Relaxed structures: In3Al3N2As4

In In3Al3N2As4, one As atom in 12 (site 3 of 4) was replaced by S or Ge. All runs used one cell of 36 atoms, in which the atoms and the lattice relaxed.

S substituting for As (site 3 of 4) in In3Al3N2As4 (P3m1), 1 in 12, relaxed in r2SCAN:
{"group": "P31m", "cell": {"a": 6.756, "c": 19.185}, "sites": [["Al", "1a", 0, 0, 0.773], ["Al", "2b", "1/3", "2/3", 0.7746], ["Al", "3c", 0, 0.3342, 0.5972], ["Al", "3c", 0, 0.6685, 0.9477], ["As", "1a", 0, 0, 0.1889], ["As", "2b", "1/3", "2/3", 0.1892], ["As", "2b", "1/3", "2/3", 0.6478], ["As", "3c", 0, 0.3346, 0.9919], ["As", "3c", 0, 0.6683, 0.8186], ["In", "1a", 0, 0, 0.327], ["In", "2b", "1/3", "2/3", 0.3272], ["In", "3c", 0, 0.3338, 0.1298], ["In", "3c", 0, 0.6668, 0.4683], ["N", "3c", 0, 0.3267, 0.5021], ["N", "3c", 0, 0.666, 0.3567], ["S", "1a", 0, 0, 0.6471]]}

S substituting for As (site 3 of 4) in In3Al3N2As4 (P3m1), 1 in 12, relaxed in PBEsol:
{"group": "P31m", "cell": {"a": 6.731, "c": 19.192}, "sites": [["Al", "1a", 0, 0, 0.772], ["Al", "2b", "1/3", "2/3", 0.7743], ["Al", "3c", 0, 0.3335, 0.5965], ["Al", "3c", 0, 0.6689, 0.9476], ["As", "1a", 0, 0, 0.1898], ["As", "2b", "1/3", "2/3", 0.19], ["As", "2b", "1/3", "2/3", 0.6476], ["As", "3c", 0, 0.3349, 0.9927], ["As", "3c", 0, 0.6686, 0.8188], ["In", "1a", 0, 0, 0.3281], ["In", "2b", "1/3", "2/3", 0.3281], ["In", "3c", 0, 0.3337, 0.1296], ["In", "3c", 0, 0.6662, 0.4684], ["N", "3c", 0, 0.3271, 0.501], ["N", "3c", 0, 0.666, 0.3567], ["S", "1a", 0, 0, 0.6464]]}

Ge substituting for As (site 3 of 4) in In3Al3N2As4 (P3m1), 1 in 12, relaxed in r2SCAN:
{"group": "P31m", "cell": {"a": 6.733, "c": 19.266}, "sites": [["Al", "1a", 0, 0, 0.7733], ["Al", "2b", "1/3", "2/3", 0.7736], ["Al", "3c", 0, 0.3301, 0.5962], ["Al", "3c", 0, 0.6657, 0.9469], ["As", "1a", 0, 0, 0.1906], ["As", "2b", "1/3", "2/3", 0.1908], ["As", "2b", "1/3", "2/3", 0.6463], ["As", "3c", 0, 0.3327, 0.993], ["As", "3c", 0, 0.6662, 0.8205], ["Ge", "1a", 0, 0, 0.6474], ["In", "1a", 0, 0, 0.3281], ["In", "2b", "1/3", "2/3", 0.3285], ["In", "3c", 0, 0.3333, 0.1281], ["In", "3c", 0, 0.6676, 0.4698], ["N", "3c", 0, 0.3366, 0.499], ["N", "3c", 0, 0.6673, 0.3572]]}

Ge substituting for As (site 3 of 4) in In3Al3N2As4 (P3m1), 1 in 12, relaxed in PBEsol:
{"group": "P31m", "cell": {"a": 6.706, "c": 19.293}, "sites": [["Al", "1a", 0, 0, 0.7733], ["Al", "2b", "1/3", "2/3", 0.7732], ["Al", "3c", 0, 0.3299, 0.5954], ["Al", "3c", 0, 0.6655, 0.947], ["As", "1a", 0, 0, 0.1913], ["As", "2b", "1/3", "2/3", 0.1914], ["As", "2b", "1/3", "2/3", 0.6461], ["As", "3c", 0, 0.3325, 0.9937], ["As", "3c", 0, 0.6662, 0.8208], ["Ge", "1a", 0, 0, 0.6475], ["In", "1a", 0, 0, 0.3287], ["In", "2b", "1/3", "2/3", 0.3291], ["In", "3c", 0, 0.3333, 0.1281], ["In", "3c", 0, 0.6677, 0.4694], ["N", "3c", 0, 0.3364, 0.4982], ["N", "3c", 0, 0.6673, 0.3571]]}
